Computed properties of Au4Ag3CdIn (Cm)

This crystal was derived from Au4Ag3In2 (C2/m) by replacing 50% of the In by Cd in an ordered pattern.

Method
r2SCAN: meta-GGA DFT (our DFT code), gave the structure
PBEsol: plane-wave DFT (our DFT code), relaxed for itself
SevenNet-l3i5: machine-learned potential, relaxed for itself

Computing times, on virtual CPUs of a shared AMD EPYC server
Method | k-points | One run
r2SCAN (our DFT code) | 9×9×4 | 4 min on 1 CPU
PBEsol (our DFT code) | 9×9×4 | 2.7 min on 1 CPU
r2SCAN+rVV10 (VASP) | 9×9×4 | not given
OFR2 (VASP) | 9×9×4 | not given
HSE06 (our DFT code) | 9×9×4 | 1.8 min on 12 CPUs
SevenNet-l3i5 | n/a | under 1 s on 1 CPU
One run is the wall time to compute the 9-atom cell from scratch, at fixed geometry with those k-points, plus any analysis of its bands, orbitals and charges, which differs between methods.

The density of states is a broadened average over interpolated bands, and can be 20% or more from the value at the Fermi level itself.

Structure
{"space_group": "Cm (No. 8)", "abc_angstrom": [9.114, 4.234, 8.745], "angles": [90, 105.44, 90], "sites": [["Ag", "2a", 0.0016, 0, 0.0032], ["Ag", "2a", 0.6641, 0, 0.552], ["Ag", "2a", 0.3347, 0, 0.4438], ["Cd", "2a", 0.6694, 0, 0.2232], ["In", "2a", 0.3309, 0, 0.7776], ["Au", "2a", 0.9965, 0, 0.6648], ["Au", "2a", 0.0024, 0, 0.3342], ["Au", "2a", 0.6658, 0, 0.8894], ["Au", "2a", 0.3347, 0, 0.1118]]}

Properties
Property | Method and value
Formation energy (eV/atom) | r2SCAN gives −0.137, PBEsol gives −0.127, SevenNet-l3i5 gives −0.132
Volume per atom (Å³) | r2SCAN gives 18.07, PBEsol gives 17.50, SevenNet-l3i5 gives 18.80
Bulk modulus (GPa) | r2SCAN gives 115, PBEsol gives 129, SevenNet-l3i5 gives 100
Density of states within 0.4 eV of E_F (states/eV per atom) | r2SCAN gives 0.29, PBEsol gives 0.29
Shear modulus (GPa) | r2SCAN gives 22, SevenNet-l3i5 gives 7

It has no band gap in r2SCAN. It has none in HSE06 either.

Stability
At 0 K, PBEsol finds no imaginary vibration at the zone centre.